Relaxed structures: MoNbN2

One point defect at a time was put into MoNbN2: Nb vacancy; Mo vacancy; Nb-on-Mo antisite. The perfect cell has 36 atoms. Its lattice was held, and the atoms relaxed.

MoNbN2 (P-6m2), relaxed in PBE (VASP):
{"group": "P-6m2", "cell": {"a": 2.958, "c": 5.505}, "sites": [["Mo", "1e", "2/3", "1/3", 0], ["N", "2g", 0, 0, 0.2457], ["Nb", "1d", "1/3", "2/3", 0.5]]}

A neutral Nb vacancy in MoNbN2 (P-6m2), 36-atom cell, relaxed in PBE (VASP):
{"group": "R3m", "cell": {"a": 8.873, "c": 16.516}, "sites": [["Mo", "9b", 0.1092, 0.2185, 0.7808], ["Mo", "9b", 0.1094, 0.2188, 0.1092], ["Mo", "9b", 0.1105, 0.2209, 0.4435], ["N", "9b", 0.2176, 0.4353, 0.5223], ["N", "9b", 0.2178, 0.4355, 0.701], ["N", "9b", 0.2208, 0.1104, 0.6949], ["N", "9b", 0.2213, 0.4427, 0.029], ["N", "9b", 0.2216, 0.1108, 0.1936], ["N", "9b", 0.2222, 0.1111, 0.5261], ["Nb", "3a", 0, 0, 0.2773], ["Nb", "3a", 0, 0, 0.6108], ["Nb", "18c", 0.0028, 0.335, 0.6111]]}

A neutral Mo vacancy in MoNbN2 (P-6m2), 36-atom cell, relaxed in PBE (VASP):
{"group": "R3m", "cell": {"a": 8.873, "c": 16.516}, "sites": [["Mo", "3a", 0, 0, 0.2222], ["Mo", "3a", 0, 0, 0.5568], ["Mo", "18c", 0.0003, 0.3343, 0.5554], ["N", "9b", 0.0975, 0.5488, 0.4709], ["N", "9b", 0.0977, 0.5488, 0.6388], ["N", "9b", 0.1099, 0.2198, 0.1404], ["N", "9b", 0.11, 0.555, 0.1426], ["N", "9b", 0.1108, 0.2216, 0.6364], ["N", "9b", 0.111, 0.2219, 0.3039], ["Nb", "9b", 0.2188, 0.1094, 0.726], ["Nb", "9b", 0.2192, 0.1096, 0.051], ["Nb", "9b", 0.2216, 0.1108, 0.3898]]}

A neutral Nb-on-Mo antisite in MoNbN2 (P-6m2), 36-atom cell, relaxed in PBE (VASP):
{"group": "R3m", "cell": {"a": 8.873, "c": 16.516}, "sites": [["Mo", "3a", 0, 0, 0.2224], ["Mo", "3a", 0, 0, 0.5553], ["Mo", "18c", 0.0013, 0.3335, 0.2222], ["N", "9b", 0.1098, 0.5549, 0.6377], ["N", "9b", 0.11, 0.555, 0.4733], ["N", "9b", 0.1107, 0.5553, 0.1402], ["N", "9b", 0.1108, 0.5554, 0.304], ["N", "9b", 0.1109, 0.2219, 0.3042], ["N", "9b", 0.111, 0.2221, 0.1406], ["Nb", "3a", 0, 0, 0.8888], ["Nb", "9b", 0.2219, 0.111, 0.7219], ["Nb", "9b", 0.2222, 0.1111, 0.389], ["Nb", "9b", 0.2222, 0.4444, 0.7224]]}
